Computed properties of LaPdBiSb (P4/nmm)

LaPdBiSb was derived from LaAgBiSb (P4/nmm; itself made from LaAuSb2 by substitution) by replacing Ag by Pd.

PBE: plane-wave DFT, gave the structure
r2SCAN+SOC: meta-GGA DFT, relaxed for itself
MACE-MPA-0: machine-learned potential, relaxed for itself

Computing times, on virtual CPUs of a shared Intel Xeon (Granite Rapids) server
Method | k-points | One run
PBE | 9×9×4 | 94 s on 1 CPU
r2SCAN+SOC | 9×9×4 | 2.1 min on 16 CPUs
MACE-MPA-0 | n/a | under 1 s on 1 CPU
One run is the wall time to compute the 8-atom cell from scratch, at fixed geometry with those k-points, plus any analysis of its bands, orbitals and charges, which differs between methods.

The density of states is a broadened average over interpolated bands, and can be 20% or more from the value at the Fermi level itself. PBE: This metal's shear constants change too much with the k-mesh or smearing to give.

The crystal is tetragonal (P4/nmm). Its primitive cell in POSCAR format:
LaPdBiSb
1.0
4.6237 0 0
0 4.6237 0
0 0 10.1262
Pd Sb La Bi
2 2 2 2
Direct
0 0 0
0.5 0.5 0
0 0.5 0.8547
0.5 0 0.1453
0 0.5 0.2349
0.5 0 0.7651
0 0 0.5
0.5 0.5 0.5

Property | Method and value
Formation energy (eV/atom) | PBE gives −0.844, r2SCAN+SOC gives −0.939, MACE-MPA-0 gives −0.865
Volume per atom (Å³) | PBE gives 27.06, r2SCAN+SOC gives 26.92, MACE-MPA-0 gives 27.03
Bulk modulus (GPa) | PBE gives 59
Density of states at E_F (states/eV per atom) | PBE gives 0.64, r2SCAN+SOC gives 0.57
Highest phonon at Γ (cm⁻¹) | PBE gives 157, MACE-MPA-0 gives 133

It has no band gap in PBE.

At 0 K, PBE finds no imaginary vibration at the zone centre, though MACE-MPA-0 finds almost no stiffness against one strain.